Relaxed structures: LaAg4Al2

Films of LaAg4Al2 with (100) faces were cut to different thicknesses. Each has the bulk's composition, and bare surfaces. Indices refer to the conventional cell of the ordered crystal (I4/mmm). The in-plane lattice was held at the bulk's, and all atoms relaxed.

The (100) surface of LaAg4Al2 (I4/mmm), 3.5 Å film, relaxed in r2SCAN:
7
Lattice="5.4643 0 0 0 7.0283 0 0 0 15.7348" pbc="T T F"
Ag 0 2.096 6.489
Ag 0 4.933 6.489
Al 1.367 0 7.867
Al 4.097 0 7.867
La 2.732 3.514 7.867
Ag 0 2.096 9.246
Ag 0 4.933 9.246

The (100) surface of LaAg4Al2 (I4/mmm), 3.5 Å film, relaxed in PBEsol:
7
Lattice="5.4156 0 0 0 6.9627 0 0 0 15.7348" pbc="T T F"
Ag 0 2.075 6.504
Ag 0 4.888 6.504
Al 1.356 0 7.867
Al 4.06 0 7.867
La 2.708 3.481 7.867
Ag 0 2.075 9.23
Ag 0 4.888 9.23

The (100) surface of LaAg4Al2 (I4/mmm), 7.0 Å film, relaxed in r2SCAN:
14
Lattice="5.4643 0 0 0 7.0283 0 0 0 19.2161" pbc="T T F"
Ag 0 2.067 6.54
Ag 0 4.961 6.54
La 2.732 3.514 7.656
Al 1.379 0 7.963
Al 4.085 0 7.963
Ag 0 2.08 9.275
Ag 0 4.949 9.275
Ag 2.732 1.434 9.941
Ag 2.732 5.594 9.941
Al 1.353 3.514 11.253
Al 4.111 3.514 11.253
La 0 0 11.56
Ag 2.732 1.447 12.676
Ag 2.732 5.581 12.676

The (100) surface of LaAg4Al2 (I4/mmm), 7.0 Å film, relaxed in PBEsol:
14
Lattice="5.4156 0 0 0 6.9627 0 0 0 19.2161" pbc="T T F"
Ag 0 2.051 6.571
Ag 0 4.912 6.571
La 2.708 3.481 7.69
Al 1.366 0 7.958
Al 4.05 0 7.958
Ag 0 2.065 9.281
Ag 0 4.897 9.281
Ag 2.708 1.416 9.936
Ag 2.708 5.547 9.936
Al 1.342 3.481 11.258
Al 4.073 3.481 11.258
La 0 0 11.526
Ag 2.708 1.43 12.646
Ag 2.708 5.532 12.646

The (100) surface of LaAg4Al2 (I4/mmm), 10.4 Å film, relaxed in r2SCAN:
21
Lattice="5.4643 0 0 0 7.0283 0 0 0 22.6975" pbc="T T F"
Ag 0 2.055 6.524
Ag 0 4.974 6.524
La 2.732 3.514 7.634
Al 1.393 0 7.935
Al 4.071 0 7.935
Ag 0 2.126 9.254
Ag 0 4.902 9.254
Ag 2.732 1.44 9.955
Ag 2.732 5.589 9.955
La 0 0 11.349
Al 1.368 3.514 11.349
Al 4.096 3.514 11.349
Ag 2.732 1.44 12.742
Ag 2.732 5.589 12.742
Ag 0 2.126 13.444
Ag 0 4.902 13.444
Al 1.393 0 14.763
Al 4.071 0 14.763
La 2.732 3.514 15.063
Ag 0 2.055 16.173
Ag 0 4.974 16.173

The (100) surface of LaAg4Al2 (I4/mmm), 10.4 Å film, relaxed in PBEsol:
21
Lattice="5.4156 0 0 0 6.9627 0 0 0 22.6975" pbc="T T F"
Ag 0 2.043 6.566
Ag 0 4.92 6.566
La 2.708 3.481 7.687
Al 1.376 0 7.955
Al 4.04 0 7.955
Ag 0 2.108 9.272
Ag 0 4.855 9.272
Ag 2.708 1.42 9.97
Ag 2.708 5.543 9.97
La 0 0 11.349
Al 1.355 3.481 11.349
Al 4.061 3.481 11.349
Ag 2.708 1.42 12.728
Ag 2.708 5.543 12.728
Ag 0 2.108 13.425
Ag 0 4.855 13.425
Al 1.376 0 14.742
Al 4.04 0 14.742
La 2.708 3.481 15.01
Ag 0 2.043 16.131
Ag 0 4.92 16.131
